Computed properties of AgNi2Ga (P4/mmm)

This crystal was built from PdAu2Ga (Fmmm) by replacing Au by Ni, then replacing Pd by Ag.

Our DFT code relaxed the cell in r2SCAN, with our DFT code's soft PAW datasets, plane waves to 500 eV, Gaussian smearing of 0.1 eV. A copy was also relaxed with the hybrid HSE06 (our DFT code), PBEsol (our DFT code) and the machine-learned potential PET-OMat-S.

Computing times, on virtual CPUs of a shared Intel Xeon server
Method | k-points | One run
r2SCAN (our DFT code) | 10×10×10 | 69 s on 1 CPU
r2SCAN (VASP) | 10×10×10 | not given
PBEsol (our DFT code) | 10×10×10 | 50 s on 1 CPU
LAK (VASP) | 10×10×10 | not given
TM (VASP) | 10×10×10 | not given
HSE06 (our DFT code) | 8×8×8 | 1.8 min on 2 CPUs
HISS (our DFT code) | 8×8×8 | 1.8 min on 2 CPUs
PET-OMat-S | n/a | under 1 s on 1 CPU
PBEsol+DMFT (w2dynamics) | 18×16×16 | not given
One run is the wall time to compute the 4-atom cell from scratch, at fixed geometry with those k-points, plus any analysis of its bands, orbitals and charges, which differs between methods. DMFT's k-points and times are for primitive cells, which can have fewer atoms, and one run covers its bands and all the iterations of its loop.

The properties listed below are for a state with no moment on Ni. HSE06 tends to make a metal's bands too wide and its moments too large, so a GGA is often nearer to measurement. The density of states is a broadened average over interpolated bands, and can be 20% or more from the value at the Fermi level itself.

Tetragonal, P4/mmm (No. 123), with a = 3.844 Å, c = 3.466 Å
Ga 1a (0, 0, 0)
Ag 1c (1/2, 1/2, 0)
Ni 2e (0, 1/2, 1/2)

Formation energy (eV/atom): r2SCAN gives −0.051, HSE06 gives −0.074, PBEsol gives −0.131, PET-OMat-S gives −0.090
Volume per atom (Å³): r2SCAN gives 12.80, HSE06 gives 12.92, PBEsol gives 12.63, PET-OMat-S gives 13.23
Bulk modulus (GPa): HSE06 gives 154, PBEsol gives 173, PET-OMat-S gives 143
Density of states at E_F (states/eV per atom): r2SCAN gives 0.32, HSE06 gives 0.20, PBEsol gives 0.33
Shear modulus (GPa): PBEsol gives 71, PET-OMat-S gives 60
Debye temperature from elasticity (K): PBEsol gives 388, PET-OMat-S gives 360
Highest phonon at Γ (cm⁻¹): r2SCAN gives 253, HSE06 gives 250, PBEsol gives 257, PET-OMat-S gives 242

It has no band gap in r2SCAN, and the states at the Fermi level are mainly Ni d. It has none in HSE06 or HISS either. Dynamical mean-field theory (PBEsol+DMFT in w2dynamics; U = 8.5 eV and J = 0.93 eV on Ni d) describes the paramagnet at 600 K. Such results depend on U and J. The paramagnet is a Fermi liquid. It has a mass enhancement of 1.4 and no large unscreened d moment.

At 0 K, r2SCAN finds no imaginary vibration at the zone centre.